Crystal record: CaGd4Pd2Zn (I4/mcm)

The starting structure is that of Ca5Cu2Cd (I4/mcm), with the Ca on one of its sites replaced by Gd, Cd replaced by Zn, and Cu replaced by Pd.

VASP relaxed the atoms and the lattice in PBE+U, with PBE PAW potentials (Ca_pv, Zn, Pd, Gd), a 520 eV cutoff, Gaussian smearing of 0.1 eV, U = 6 eV on Gd f and 5×5×5 k-points along the computed cell's own vectors. The spins are collinear and spin–orbit coupling is left out, so no moment has an orbital part. An atom's moment is the part within a sphere round it, so the atoms' moments needn't add up to the cell's. In a test, a search of spin orders like the one below ended with antiparallel spins for three in four known antiferromagnets, and with parallel ones for seven in eight ferromagnets.

Computing times, on virtual CPUs of a shared Intel Xeon server
Method | k-points | Work | Runs | Total CPU time
PBE+U (VASP) | 5×5×5 | 1 cell of 16 atoms, relaxed | 5 | 49 h
A total includes any relaxation, mostly from another method's geometry, and further runs for band edges, spin states, other properties or references, whose cells and meshes can differ.

The PBE+U formation energy is against the pure elements, each relaxed by the same method, and has no fitted corrections. In a test on known compounds, such values lay typically 0.05 eV per atom from measured enthalpies, and over 0.18 in one case of ten. It doesn't show whether the crystal is stable against other compounds.

The crystal is tetragonal (I4/mcm). Its 16-atom cell in fractional coordinates:
a, b, c = 8.83, 8.83, 8.83 Å; α, β, γ = 127.55°, 127.55°, 77.35°
Ca 0 0 0
Ca 0.5 0.5 0
Zn 0.75 0.75 0
Zn 0.25 0.25 0
Pd 0.1303 0.3697 0.5
Pd 0.8697 0.6303 0.5
Pd 0.6303 0.1303 0.7607
Pd 0.3697 0.8697 0.2393
Gd 0.0164 0.5164 0.8223
Gd 0.6941 0.1941 0.1777
Gd 0.5164 0.6941 0.5
Gd 0.1941 0.0164 0.5
Gd 0.9836 0.4836 0.1777
Gd 0.3059 0.8059 0.8223
Gd 0.4836 0.3059 0.5
Gd 0.8059 0.9836 0.5

Spin moments in μB, in the same order of atoms:
PBE+U: 0.01 0.01 0.04 0.04 0.01 0.01 0.01 0.01 7.08 7.08 7.08 7.08 7.08 7.08 7.08 7.08

Net spin moment of the 16-atom cell: PBE+U gives 62.40 μB
Formation energy: PBE+U gives −0.476 eV/atom
Volume: PBE+U gives 26.24 Å³ per atom

In PBE+U the state given has parallel spins, and no gap or one of under 0.1 eV. Its spins started with sizes of 7 μB on Gd. The crystal was first relaxed from a start with parallel spins, and two other patterns of signs were then tried at that geometry. The first state is the one given. The nearest other had antiparallel spins that don't cancel, with a net moment of 47.04 μB for this cell, and lay 16 meV per atom of Gd above it. An order that wasn't tried may lie lower. The relaxation kept the symmetry of the atoms and their starting spins. Any distortions of under 0.02 Å were then averaged out.